Relaxed structures: CaTi2N3

Films of CaTi2N3 were cut with (010) or (100) faces. Each has the bulk's composition, and bare surfaces. Indices refer to the conventional cell of the ordered crystal (Immm). The in-plane lattice was held at the bulk's, and all atoms relaxed.

CaTi2N3 (Immm), relaxed in PBEsol (VASP):
{"group": "Immm", "cell": {"a": 3.3, "b": 4.128, "c": 10.249}, "sites": [["Ca", "2a", 0, 0, 0], ["N", "2c", 0, 0, 0.5], ["N", "4j", 0, 0.5, 0.299], ["Ti", "4i", 0, 0, 0.3118]]}

The (010) surface of CaTi2N3 (Immm), 10.3 Å film, relaxed in r2SCAN (VASP):
30
Lattice="10.3128 0 0 0 3.3329 0 0 0 21.2558" pbc="T T F"
N 2.969 0 6.417
N 7.344 0 6.417
N 0 1.666 6.602
Ti 1.891 1.666 6.582
Ca 5.156 1.666 6.644
Ti 8.422 1.666 6.582
N 5.156 0 8.495
N 2.086 1.666 8.54
N 8.226 1.666 8.54
Ca 0 0 8.613
Ti 3.215 0 8.568
Ti 7.098 0 8.568
N 3.092 0 10.628
N 7.221 0 10.628
N 0 1.666 10.628
Ti 1.954 1.666 10.628
Ca 5.156 1.666 10.628
Ti 8.359 1.666 10.628
Ca 0 0 12.643
Ti 3.215 0 12.688
Ti 7.098 0 12.688
N 2.086 1.666 12.716
N 8.226 1.666 12.716
N 5.156 0 12.76
Ca 5.156 1.666 14.612
N 0 1.666 14.654
Ti 1.891 1.666 14.673
Ti 8.422 1.666 14.673
N 2.969 0 14.839
N 7.344 0 14.839

The (010) surface of CaTi2N3 (Immm), 10.3 Å film, relaxed in PBEsol (VASP):
30
Lattice="10.2487 0 0 0 3.2997 0 0 0 21.2558" pbc="T T F"
N 2.968 0 6.453
N 7.281 0 6.453
N 0 1.65 6.63
Ti 1.885 1.65 6.611
Ti 8.363 1.65 6.611
Ca 5.124 1.65 6.692
N 5.124 0 8.519
Ca 0 0 8.628
Ti 3.191 0 8.583
Ti 7.057 0 8.583
N 2.058 1.65 8.558
N 8.191 1.65 8.558
N 3.082 0 10.628
N 7.166 0 10.628
N 0 1.65 10.628
Ti 1.942 1.65 10.628
Ca 5.124 1.65 10.628
Ti 8.306 1.65 10.628
Ca 0 0 12.628
Ti 3.191 0 12.673
N 5.124 0 12.737
Ti 7.057 0 12.673
N 2.058 1.65 12.698
N 8.191 1.65 12.698
N 0 1.65 14.625
Ti 1.885 1.65 14.645
Ca 5.124 1.65 14.564
Ti 8.363 1.65 14.645
N 2.968 0 14.803
N 7.281 0 14.803

The (100) surface of CaTi2N3 (Immm), 9.9 Å film, relaxed in r2SCAN (VASP):
36
Lattice="10.3128 0 0 0 4.1585 0 0 0 21.25" pbc="T T F"
N 2.203 0 6.46
N 8.11 0 6.46
Ti 1.821 2.079 6.567
Ti 8.491 2.079 6.567
Ca 5.156 2.079 6.748
N 0 2.079 6.829
N 5.156 0 7.87
Ca 0 0 8.119
Ti 3.214 0 8.078
Ti 7.099 0 8.078
N 3.129 2.079 8.135
N 7.184 2.079 8.135
N 2.088 0 9.796
N 8.225 0 9.796
Ti 1.94 2.079 9.786
Ti 8.372 2.079 9.786
N 0 2.079 9.93
Ca 5.156 2.079 9.905
Ca 0 0 11.345
N 5.156 0 11.32
Ti 3.216 0 11.464
Ti 7.097 0 11.464
N 3.069 2.079 11.454
N 7.244 2.079 11.454
N 2.028 0 13.115
N 8.285 0 13.115
Ca 5.156 2.079 13.131
Ti 1.943 2.079 13.172
Ti 8.37 2.079 13.172
N 0 2.079 13.38
N 5.156 0 14.421
Ca 0 0 14.502
Ti 3.335 0 14.683
Ti 6.978 0 14.683
N 2.954 2.079 14.79
N 7.359 2.079 14.79

The (100) surface of CaTi2N3 (Immm), 9.9 Å film, relaxed in PBEsol (VASP):
36
Lattice="10.2487 0 0 0 4.1276 0 0 0 21.25" pbc="T T F"
N 2.183 0 6.464
N 8.066 0 6.464
Ti 1.811 2.064 6.61
Ti 8.438 2.064 6.61
Ca 5.124 2.064 6.808
N 0 2.064 6.913
N 5.124 0 7.897
Ti 3.185 0 8.102
Ti 7.064 0 8.102
N 3.109 2.064 8.149
N 7.14 2.064 8.149
Ca 0 0 8.166
N 2.055 0 9.803
N 8.194 0 9.803
Ti 1.934 2.064 9.8
Ti 8.315 2.064 9.8
N 0 2.064 9.949
Ca 5.124 2.064 9.917
Ca 0 0 11.333
N 5.124 0 11.301
Ti 3.191 0 11.45
Ti 7.058 0 11.45
N 3.07 2.064 11.447
N 7.179 2.064 11.447
N 2.015 0 13.101
N 8.233 0 13.101
Ti 1.94 2.064 13.148
Ca 5.124 2.064 13.084
Ti 8.309 2.064 13.148
N 0 2.064 13.353
N 5.124 0 14.337
Ca 0 0 14.442
Ti 3.313 0 14.64
Ti 6.936 0 14.64
N 2.942 2.064 14.786
N 7.307 2.064 14.786
